Crystal record: AgIrS2 (P-3m1)

AgIrS2 was derived from NaIrS2 (P-3m1) by replacing Na by Ag.

Method
Structure relaxed by r2SCAN in our DFT code. Relaxed separately: the hybrid HSE06 (VASP) and PBEsol (VASP).

Computing times, on virtual CPUs of a shared AMD EPYC server
Method | k-points | One run
r2SCAN (our DFT code) | 9×9×5 | 20 s on 1 CPU
PBEsol (VASP) | 9×9×5 | not given
r2SCAN+D3(BJ)-ATM (our DFT code) | 9×9×5 | 14 s on 1 CPU
HISS (our DFT code) | 5×5×3 | 32 s on 1 CPU
HSE06 (VASP) | 5×5×3 | not given
RPA@r2SCAN (VASP) | n/a | not given
One run is the wall time to compute the 4-atom cell from scratch, at fixed geometry with those k-points, plus any analysis of its bands, orbitals and charges, which differs between methods. Semilocal runs correct the energies, forces and stresses of HISS (our DFT code) and HSE06 (VASP) for a coarse k-mesh, and a single run's time leaves them out. The RPA's time for a cell covers about twenty starts of its program, on the primitive cell and several k-meshes, which count as one run.

A machine-learned potential finds that this structure, once disturbed, distorts and gains at least 137 meV per atom. Spin-orbit coupling is left out of the properties listed below, though the crystal holds Ir. The formation energy's elemental references include the S8 molecule. The HSE06 k-mesh is coarse, which can put its gap about 0.05 eV off.

Structure
The crystal is trigonal (P-3m1). Its primitive cell in extended XYZ format, in Å:
4
Lattice="3.6345 0 0 -1.8172 3.1475 0 0 0 6.1294" pbc="T T T"
Ag 0 0 0
S 0 2.098 1.895
S 1.817 1.049 4.234
Ir 0 0 3.065

Properties
Property | r2SCAN | HSE06 | PBEsol
Band gap (eV) | 0.67 | 1.36 | 0.32
Formation energy (eV/atom) | −0.299 | −0.335 | −0.200
Volume per atom (Å³) | 17.53 | 17.58 | 16.95
Bulk modulus (GPa) | n/a | n/a | 119
Harmonic-mean electron mass (m_e) | 0.278 | 0.289 | 0.232
Harmonic-mean hole mass (m_e) | 0.42 | 0.43 | n/a

In r2SCAN the gap is indirect; the valence edge is mainly S p and Ir d; the conduction edge is mainly Ir d and Ag s. The hybrid HISS in our DFT code disagrees on the band gap, giving 1.96 eV. GAM in the program VASP disagrees on the formation energy, giving 0.009 eV/atom.

Stability
At 0 K, r2SCAN finds a vibration that is very soft or unstable, though local-orbital rev-vdW-DF2 in the program CP2K finds no imaginary vibration at the zone centre. The RPA's numerical error is about 5 meV per atom in a crystal with a clear gap and 15 in one without, or at times three times that, so it doesn't resolve smaller differences. In RPA@r2SCAN (VASP), at the r2SCAN geometry, this crystal's formation energy from the elements is −0.309 eV/atom.